Relaxed structures: SiSn

One point defect at a time was put into SiSn: Si vacancy; Sn-on-Si antisite. The perfect cell has 32 atoms. Its lattice was held, and the atoms relaxed.

SiSn (Imm2), relaxed in PBE (VASP):
{"group": "Imm2", "cell": {"a": 4.287, "b": 7.423, "c": 7.388}, "sites": [["Si", "4d", 0, 0.1606, 0.1788], ["Sn", "4d", 0, 0.1945, 0.8212]]}

A neutral Si vacancy in SiSn (Imm2), 32-atom cell, relaxed in PBE (VASP):
31
Lattice="0 7.4231 -7.3881 0 7.4231 7.3881 8.5733 0 -7.3881" pbc="T T T"
Si 6.421 4.921 -9.762
Si 6.472 9.93 -9.823
Sn 4.258 5.977 -8.737
Sn 4.305 8.871 -8.729
Si 4.271 6.199 -6.081
Si 4.191 8.587 -6.063
Si 0 6.463 -5.946
Sn 6.741 2.139 -5.143
Sn 6.446 5.089 -5.05
Sn 1.832 9.563 -5.143
Sn 2.095 5.163 -5.017
Sn 6.386 9.675 -4.99
Sn 6.478 12.586 -5.017
Si 2.153 4.921 -2.374
Si 6.48 4.901 -2.387
Si 2.101 9.93 -2.435
Si 2.094 12.324 -2.387
Si 2.138 2.548 -2.343
Si 6.435 9.971 -2.343
Sn 0 5.986 -1.31
Sn 4.315 5.977 -1.349
Sn 0 8.874 -1.285
Sn 4.268 8.871 -1.341
Sn 0 13.489 -1.226
Sn 0 1.561 -1.139
Si 0 6.242 1.334
Si 4.302 6.199 1.307
Si 4.383 8.587 1.325
Si 0 8.614 1.355
Sn 2.127 5.089 2.338
Sn 2.188 9.675 2.398

A neutral Si vacancy in SiSn (Imm2), 32-atom cell, relaxed in r2SCAN (VASP):
31
Lattice="0 7.3649 -7.3328 0 7.3649 7.3328 8.5137 0 -7.3328" pbc="T T T"
Si 6.379 4.888 -9.692
Si 6.428 9.858 -9.737
Sn 4.232 5.936 -8.678
Sn 4.276 8.799 -8.662
Si 4.24 6.144 -6.039
Si 4.147 8.519 -6.013
Si 0 6.361 -5.901
Sn 6.697 2.144 -5.091
Sn 1.817 9.509 -5.091
Sn 2.09 5.104 -4.984
Sn 6.401 5.055 -5.013
Sn 6.332 9.593 -4.953
Sn 6.424 12.469 -4.984
Si 2.135 4.888 -2.36
Si 6.433 4.874 -2.369
Si 2.085 9.858 -2.404
Si 2.08 12.239 -2.369
Si 2.129 2.529 -2.325
Si 6.384 9.894 -2.325
Sn 0 5.949 -1.306
Sn 4.281 5.936 -1.345
Sn 0 8.806 -1.268
Sn 4.237 8.799 -1.329
Sn 0 1.542 -1.169
Sn 0 13.392 -1.217
Si 4.274 6.144 1.294
Si 0 6.19 1.321
Si 4.367 8.519 1.32
Si 0 8.547 1.354
Sn 2.113 5.055 2.32
Sn 2.182 9.593 2.379

A neutral Sn-on-Si antisite in SiSn (Imm2), 32-atom cell, relaxed in PBE (VASP) (doubtful):
32
Lattice="0 7.4231 -7.3881 0 7.4231 7.3881 8.5733 0 -7.3881" pbc="T T T"
Si 6.432 4.903 -9.807
Si 6.402 10.003 -9.67
Sn 4.315 6.008 -8.733
Sn 4.268 8.892 -8.671
Si 4.279 6.214 -6.091
Si 4.29 8.585 -6.05
Sn 0 8.645 -5.991
Sn 2.164 5.075 -5.063
Sn 6.409 12.499 -5.063
Sn 6.412 5.188 -5.007
Sn 6.429 9.63 -5.033
Sn 6.273 2.336 -4.892
Sn 2.3 9.759 -4.892
Si 2.157 2.52 -2.411
Si 2.142 4.903 -2.419
Si 6.42 4.957 -2.369
Si 6.416 9.943 -2.411
Si 2.153 12.38 -2.369
Si 2.171 10.003 -2.282
Sn 0 1.461 -1.428
Sn 0 5.984 -1.363
Sn 4.258 6.008 -1.345
Sn 0 8.887 -1.314
Sn 4.306 8.892 -1.283
Sn 0 13.43 -1.35
Si 0 6.194 1.29
Si 4.295 6.214 1.297
Si 0 8.574 1.319
Si 4.283 8.585 1.338
Si 0 13.473 1.28
Sn 2.162 5.188 2.381
Sn 2.144 9.63 2.356

A neutral Sn-on-Si antisite in SiSn (Imm2), 32-atom cell, relaxed in r2SCAN (VASP):
32
Lattice="0 7.3649 -7.3328 0 7.3649 7.3328 8.5137 0 -7.3328" pbc="T T T"
Si 6.387 4.984 -9.847
Si 6.358 10.045 -9.488
Sn 4.282 6.098 -8.795
Sn 4.238 8.945 -8.475
Si 4.25 6.052 -6.161
Si 4.264 8.401 -5.894
Sn 0 8.432 -5.817
Sn 2.15 4.907 -5.15
Sn 6.368 5.001 -5.103
Sn 6.364 12.272 -5.15
Sn 6.386 9.44 -4.86
Sn 6.237 2.188 -4.728
Sn 2.277 9.553 -4.728
Si 2.127 4.984 -2.514
Si 6.375 5.032 -2.47
Si 2.138 12.397 -2.47
Si 2.141 2.621 -2.279
Si 6.373 9.986 -2.279
Si 2.156 10.045 -2.155
Sn 0 6.072 -1.475
Sn 4.231 6.098 -1.462
Sn 0 1.583 -1.263
Sn 0 8.935 -1.18
Sn 4.276 8.945 -1.142
Si 0 13.235 1.135
Si 0 6.035 1.17
Si 4.263 6.052 1.172
Si 0 8.398 1.416
Si 4.25 8.401 1.438
Sn 2.145 5.001 2.23
Sn 2.128 9.44 2.472
Sn 0 6.099 5.858
